Relaxed structures: Cs2AgCuBr6

Films of Cs2AgCuBr6 with (100) faces were cut to different thicknesses. Each has the bulk's composition, and bare surfaces. Indices refer to the conventional cell of the ordered crystal (I4/mmm). The in-plane lattice was held at the bulk's, and all atoms relaxed.

Cs2AgCuBr6 (I4/mmm), relaxed in HSE06:
{"group": "I4/mmm", "cell": {"a": 7.626, "c": 11.743}, "sites": [["Ag", "2a", 0, 0, 0], ["Br", "4e", 0, 0, 0.2137], ["Br", "8h", 0.2178, 0.2178, 0.5], ["Cs", "4d", 0, 0.5, 0.25], ["Cu", "2b", 0, 0, 0.5]]}

Cs2AgCuBr6 (I4/mmm), relaxed in r2SCAN+SOC:
{"group": "I4/mmm", "cell": {"a": 7.506, "c": 11.405}, "sites": [["Ag", "2a", 0, 0, 0], ["Br", "4e", 0, 0, 0.2222], ["Br", "8h", 0.2246, 0.2246, 0.5], ["Cs", "4d", 0, 0.5, 0.25], ["Cu", "2b", 0, 0, 0.5]]}

The (100) surface of Cs2AgCuBr6 (I4/mmm), 3.7 Å film, relaxed in HSE06:
10
Lattice="7.6276 0 0 0 11.7461 0 0 0 16.3531" pbc="T T F"
Br 2.174 0 6.527
Br 5.454 0 6.527
Cu 3.814 0 8.177
Cs 0 2.487 8.177
Br 3.814 3.43 8.177
Ag 3.814 5.873 8.177
Br 3.814 8.316 8.177
Cs 0 9.26 8.177
Br 2.174 0 9.826
Br 5.454 0 9.826

The (100) surface of Cs2AgCuBr6 (I4/mmm), 3.7 Å film, relaxed in PBEsol:
10
Lattice="7.3819 0 0 0 11.1316 0 0 0 16.3531" pbc="T T F"
Br 2.053 0 6.531
Br 5.329 0 6.531
Cu 3.691 0 8.177
Cs 0 2.439 8.177
Br 3.691 3.161 8.177
Ag 3.691 5.566 8.177
Br 3.691 7.97 8.177
Cs 0 8.692 8.177
Br 2.053 0 9.822
Br 5.329 0 9.822

The (100) surface of Cs2AgCuBr6 (I4/mmm), 3.7 Å film, relaxed in r2SCAN:
10
Lattice="7.5034 0 0 0 11.4115 0 0 0 16.3531" pbc="T T F"
Br 2.103 0 6.519
Br 5.4 0 6.519
Cu 3.752 0 8.177
Cs 0 2.494 8.177
Br 3.752 3.27 8.177
Ag 3.752 5.706 8.177
Br 3.752 8.141 8.177
Cs 0 8.918 8.177
Br 2.103 0 9.834
Br 5.4 0 9.834

The (100) surface of Cs2AgCuBr6 (I4/mmm), 7.4 Å film, relaxed in HSE06:
20
Lattice="7.6276 0 0 0 11.7461 0 0 0 20.0441" pbc="T T F"
Br 2.145 0 6.53
Br 5.482 0 6.53
Br 3.814 3.404 8.031
Br 3.814 8.342 8.031
Cu 3.814 0 8.15
Ag 3.814 5.873 8.181
Cs 0 2.655 8.251
Cs 0 9.091 8.251
Br 2.184 0 9.848
Br 5.443 0 9.848
Br 1.629 5.873 10.196
Br 5.998 5.873 10.196
Cs 3.814 3.218 11.793
Cs 3.814 8.528 11.793
Ag 0 0 11.863
Cu 0 5.873 11.895
Br 0 2.469 12.013
Br 0 9.277 12.013
Br 1.668 5.873 13.514
Br 5.959 5.873 13.514

The (100) surface of Cs2AgCuBr6 (I4/mmm), 7.4 Å film, relaxed in PBEsol:
20
Lattice="7.3819 0 0 0 11.1316 0 0 0 20.0441" pbc="T T F"
Br 2.005 0 6.6
Br 5.377 0 6.6
Br 3.691 3.132 8.012
Br 3.691 8 8.012
Cu 3.691 0 8.206
Cs 0 2.554 8.291
Ag 3.691 5.566 8.283
Cs 0 8.577 8.291
Br 2.072 0 9.944
Br 5.31 0 9.944
Br 1.619 5.566 10.1
Br 5.763 5.566 10.1
Ag 0 0 11.761
Cs 3.691 3.012 11.753
Cu 0 5.566 11.838
Cs 3.691 8.12 11.753
Br 0 2.434 12.032
Br 0 8.697 12.032
Br 1.686 5.566 13.444
Br 5.696 5.566 13.444

The (100) surface of Cs2AgCuBr6 (I4/mmm), 7.4 Å film, relaxed in r2SCAN:
20
Lattice="7.5034 0 0 0 11.4115 0 0 0 20.0441" pbc="T T F"
Br 2.062 0 6.541
Br 5.442 0 6.541
Br 3.752 3.241 8.009
Br 3.752 8.171 8.009
Cu 3.752 0 8.161
Cs 0 2.63 8.243
Cs 0 8.781 8.243
Ag 3.752 5.706 8.283
Br 2.114 0 9.901
Br 5.389 0 9.901
Br 1.638 5.706 10.143
Br 5.866 5.706 10.143
Ag 0 0 11.761
Cs 3.752 3.075 11.801
Cs 3.752 8.336 11.801
Cu 0 5.706 11.883
Br 0 2.465 12.035
Br 0 8.946 12.035
Br 1.69 5.706 13.503
Br 5.813 5.706 13.503

The (100) surface of Cs2AgCuBr6 (I4/mmm), 11.1 Å film, relaxed in HSE06:
30
Lattice="7.6276 0 0 0 11.7461 0 0 0 23.735" pbc="T T F"
Br 2.155 0 6.419
Br 5.473 0 6.419
Cu 3.814 0 8.042
Br 3.814 3.4 7.996
Br 3.814 8.346 7.996
Cs 0 2.696 8.141
Cs 0 9.051 8.141
Ag 3.814 5.873 8.2
Br 2.171 0 9.725
Br 5.457 0 9.725
Br 1.652 5.873 10.193
Br 5.975 5.873 10.193
Ag 0 0 11.868
Br 0 2.505 11.868
Cs 3.814 2.999 11.868
Cu 0 5.873 11.868
Cs 3.814 8.747 11.868
Br 0 9.241 11.868
Br 1.652 5.873 13.542
Br 5.975 5.873 13.542
Br 2.171 0 14.01
Br 5.457 0 14.01
Ag 3.814 5.873 15.535
Cs 0 2.696 15.594
Cs 0 9.051 15.594
Cu 3.814 0 15.693
Br 3.814 3.4 15.739
Br 3.814 8.346 15.739
Br 2.155 0 17.316
Br 5.473 0 17.316

The (100) surface of Cs2AgCuBr6 (I4/mmm), 11.1 Å film, relaxed in PBEsol:
30
Lattice="7.3819 0 0 0 11.1316 0 0 0 23.735" pbc="T T F"
Br 2.014 0 6.58
Br 5.368 0 6.58
Br 3.691 3.126 8.017
Br 3.691 8.006 8.017
Cu 3.691 0 8.192
Cs 0 2.601 8.224
Cs 0 8.531 8.224
Ag 3.691 5.566 8.316
Br 2.048 0 9.905
Br 5.334 0 9.905
Br 1.654 5.566 10.178
Br 5.728 5.566 10.178
Ag 0 0 11.868
Br 0 2.5 11.868
Cs 3.691 2.846 11.868
Cu 0 5.566 11.868
Cs 3.691 8.285 11.868
Br 0 8.631 11.868
Br 1.654 5.566 13.557
Br 5.728 5.566 13.557
Br 2.048 0 13.83
Br 5.334 0 13.83
Ag 3.691 5.566 15.419
Cu 3.691 0 15.543
Cs 0 2.601 15.511
Cs 0 8.531 15.511
Br 3.691 3.126 15.718
Br 3.691 8.006 15.718
Br 2.014 0 17.155
Br 5.368 0 17.155

The (100) surface of Cs2AgCuBr6 (I4/mmm), 11.1 Å film, relaxed in r2SCAN:
30
Lattice="7.5034 0 0 0 11.4115 0 0 0 23.735" pbc="T T F"
Br 2.072 0 6.491
Br 5.431 0 6.491
Br 3.752 3.233 7.981
Br 3.752 8.178 7.981
Cu 3.752 0 8.117
Cs 0 2.67 8.161
Cs 0 8.742 8.161
Ag 3.752 5.706 8.281
Br 2.095 0 9.833
Br 5.408 0 9.833
Br 1.668 5.706 10.172
Br 5.836 5.706 10.172
Ag 0 0 11.868
Br 0 2.527 11.868
Cs 3.752 2.903 11.868
Cu 0 5.706 11.868
Cs 3.752 8.509 11.868
Br 0 8.884 11.868
Br 1.668 5.706 13.563
Br 5.836 5.706 13.563
Br 2.095 0 13.902
Br 5.408 0 13.902
Ag 3.752 5.706 15.454
Cu 3.752 0 15.618
Cs 0 2.67 15.574
Cs 0 8.742 15.574
Br 3.752 3.233 15.754
Br 3.752 8.178 15.754
Br 2.072 0 17.244
Br 5.431 0 17.244

The (100) surface of Cs2AgCuBr6 (I4/mmm), 14.8 Å film, relaxed in HSE06:
40
Lattice="7.6276 0 0 0 11.7461 0 0 0 27.426" pbc="T T F"
Br 2.153 0 6.36
Br 5.474 0 6.36
Br 3.814 3.404 7.933
Br 3.814 8.342 7.933
Cu 3.814 0 7.984
Cs 0 2.681 8.087
Ag 3.814 5.873 8.143
Cs 0 9.066 8.087
Br 2.171 0 9.667
Br 5.457 0 9.667
Br 1.643 5.873 10.098
Br 5.984 5.873 10.098
Br 0 2.51 11.801
Cs 3.814 2.95 11.793
Cu 0 5.873 11.778
Cs 3.814 8.796 11.793
Br 0 9.236 11.801
Ag 0 0 11.85
Br 1.669 5.873 13.437
Br 5.959 5.873 13.437
Br 2.145 0 13.989
Br 5.482 0 13.989
Cu 3.814 0 15.648
Cs 0 2.923 15.633
Br 3.814 3.363 15.624
Ag 3.814 5.873 15.576
Br 3.814 8.383 15.624
Cs 0 8.823 15.633
Br 2.171 0 17.328
Br 5.457 0 17.328
Br 1.643 5.873 17.759
Br 5.985 5.873 17.759
Ag 0 0 19.283
Cs 3.814 3.193 19.339
Cs 3.814 8.554 19.339
Cu 0 5.873 19.442
Br 0 2.469 19.493
Br 0 9.277 19.493
Br 1.66 5.873 21.066
Br 5.967 5.873 21.066

The (100) surface of Cs2AgCuBr6 (I4/mmm), 14.8 Å film, relaxed in PBEsol:
40
Lattice="7.3819 0 0 0 11.1316 0 0 0 27.426" pbc="T T F"
Br 2.016 0 6.562
Br 5.366 0 6.562
Br 3.691 3.132 8.013
Br 3.691 8 8.013
Cu 3.691 0 8.18
Cs 0 2.578 8.223
Cs 0 8.554 8.223
Ag 3.691 5.566 8.329
Br 2.043 0 9.893
Br 5.339 0 9.893
Br 1.644 5.566 10.159
Br 5.738 5.566 10.159
Cs 3.691 2.799 11.841
Cs 3.691 8.333 11.841
Ag 0 0 11.876
Br 0 2.506 11.855
Cu 0 5.566 11.86
Br 0 8.625 11.855
Br 1.679 5.566 13.532
Br 5.703 5.566 13.532
Br 2.012 0 13.893
Br 5.37 0 13.893
Cu 3.691 0 15.566
Cs 0 2.767 15.585
Br 3.691 3.059 15.571
Ag 3.691 5.566 15.55
Br 3.691 8.072 15.571
Cs 0 8.365 15.585
Br 2.047 0 17.267
Br 5.335 0 17.267
Br 1.648 5.566 17.533
Br 5.734 5.566 17.533
Ag 0 0 19.097
Cs 3.691 2.988 19.203
Cu 0 5.566 19.246
Cs 3.691 8.144 19.203
Br 0 2.434 19.413
Br 0 8.698 19.413
Br 1.675 5.566 20.864
Br 5.707 5.566 20.864

The (100) surface of Cs2AgCuBr6 (I4/mmm), 14.8 Å film, relaxed in r2SCAN:
40
Lattice="7.5034 0 0 0 11.4115 0 0 0 27.426" pbc="T T F"
Br 2.072 0 6.452
Br 5.431 0 6.452
Br 3.752 3.242 7.951
Br 3.752 8.17 7.951
Cu 3.752 0 8.083
Cs 0 2.647 8.128
Cs 0 8.764 8.128
Ag 3.752 5.706 8.268
Br 2.091 0 9.8
Br 5.413 0 9.8
Br 1.658 5.706 10.123
Br 5.845 5.706 10.123
Ag 0 0 11.847
Br 0 2.535 11.826
Cs 3.752 2.862 11.819
Cu 0 5.706 11.83
Cs 3.752 8.55 11.819
Br 0 8.877 11.826
Br 1.691 5.706 13.509
Br 5.813 5.706 13.509
Br 2.061 0 13.917
Br 5.442 0 13.917
Cu 3.752 0 15.596
Cs 0 2.844 15.607
Br 3.752 3.171 15.6
Ag 3.752 5.706 15.579
Br 3.752 8.24 15.6
Cs 0 8.568 15.607
Br 2.093 0 17.303
Br 5.41 0 17.303
Br 1.661 5.706 17.626
Br 5.842 5.706 17.626
Ag 0 0 19.158
Cs 3.752 3.059 19.298
Cu 0 5.706 19.343
Cs 3.752 8.353 19.298
Br 0 2.464 19.475
Br 0 8.947 19.475
Br 1.679 5.706 20.974
Br 5.824 5.706 20.974

The (100) surface of Cs2AgCuBr6 (I4/mmm), 14.8 Å film, relaxed in r2SCAN+SOC:
40
Lattice="7.5056 0 0 0 11.4046 0 0 0 27.426" pbc="T T F"
Br 2.072 0 6.449
Br 5.434 0 6.449
Br 3.753 3.238 7.946
Br 3.753 8.167 7.946
Cu 3.753 0 8.081
Cs 0 2.646 8.127
Cs 0 8.758 8.127
Ag 3.753 5.702 8.266
Br 2.091 0 9.799
Br 5.415 0 9.799
Br 1.66 5.702 10.121
Br 5.846 5.702 10.121
Ag 0 0 11.846
Br 0 2.535 11.825
Cs 3.753 2.86 11.818
Cu 0 5.702 11.829
Cs 3.753 8.544 11.818
Br 0 8.869 11.825
Br 1.691 5.702 13.509
Br 5.814 5.702 13.509
Br 2.061 0 13.917
Br 5.444 0 13.917
Cu 3.753 0 15.597
Cs 0 2.842 15.608
Br 3.753 3.167 15.601
Ag 3.753 5.702 15.58
Br 3.753 8.238 15.601
Cs 0 8.563 15.608
Br 2.093 0 17.305
Br 5.412 0 17.305
Br 1.662 5.702 17.627
Br 5.844 5.702 17.627
Ag 0 0 19.16
Cs 3.753 3.056 19.299
Cu 0 5.702 19.345
Cs 3.753 8.349 19.299
Br 0 2.464 19.48
Br 0 8.94 19.48
Br 1.681 5.702 20.977
Br 5.825 5.702 20.977
